Crystal record: LuGdNi8B2 (P6/mmm)

The starting structure is that of LuNi4B (P6/mmm), with the Lu on one of its sites replaced by Gd.

Method
VASP relaxed the atoms and the lattice in PBE+U, with PBE PAW potentials (B, Ni_pv, Gd, Lu_3), a 520 eV cutoff, Gaussian smearing of 0.1 eV, U = 6 eV on Gd f and 6×6×4 k-points along the computed cell's own vectors. The spins are collinear and spin–orbit coupling is left out, so no moment has an orbital part. An atom's moment is the part within a sphere round it, so the atoms' moments needn't add up to the cell's. In a test, a search of spin orders like the one below ended with antiparallel spins for three in four known antiferromagnets, and with parallel ones for seven in eight ferromagnets.

Computing times, on virtual CPUs of a shared Intel Xeon server
Method | k-points | Work | Runs | Total CPU time
PBE+U (VASP) | 6×6×4 | 1 cell of 12 atoms, relaxed | 5 | 27 h
A total includes any relaxation, mostly from another method's geometry, and further runs for band edges, spin states, other properties or references, whose cells and meshes can differ.

The PBE+U formation energy is against the pure elements, each relaxed by the same method, and has no fitted corrections. In a test on known compounds, such values lay typically 0.05 eV per atom from measured enthalpies, and over 0.18 in one case of ten. It doesn't show whether the crystal is stable against other compounds.

Results
Net spin moment of the 12-atom cell: PBE+U gives 7.03 μB
Formation energy: PBE+U gives −0.498 eV/atom
Volume: PBE+U gives 12.30 Å³ per atom

In PBE+U the state given has parallel spins, and no gap or one of under 0.1 eV. Its spins started with sizes of 1.5 μB on Ni and 7 μB on Gd. The crystal was first relaxed from a start with the spin of Gd opposed to those of the 3d metals, and two other patterns of signs were then tried at that geometry. The first state is the one given. The nearest other had antiparallel spins that cancel, and lay within 1 meV per atom of Gd of it, above or below. So small a difference leaves the true order open. The relaxation kept the symmetry of the atoms and their starting spins. Any distortions of under 0.02 Å were then averaged out.

Structure
The crystal is hexagonal (P6/mmm). Its 12-atom cell in fractional coordinates:
a, b, c = 4.953, 4.953, 6.946 Å; α, β, γ = 90°, 90°, 120°
B 0.3333 0.6667 0.5
B 0.6667 0.3333 0.5
Ni 0.3333 0.6667 0
Ni 0.6667 0.3333 0
Ni 0.5 0 0.706
Ni 0 0.5 0.706
Ni 0.5 0.5 0.706
Ni 0.5 0 0.294
Ni 0 0.5 0.294
Ni 0.5 0.5 0.294
Gd 0 0 0
Lu 0 0 0.5

Spin moments in μB, in the same order of atoms:
PBE+U: 0.00 0.00 −0.06 −0.06 −0.01 −0.01 −0.01 −0.01 −0.01 −0.01 6.90 0.02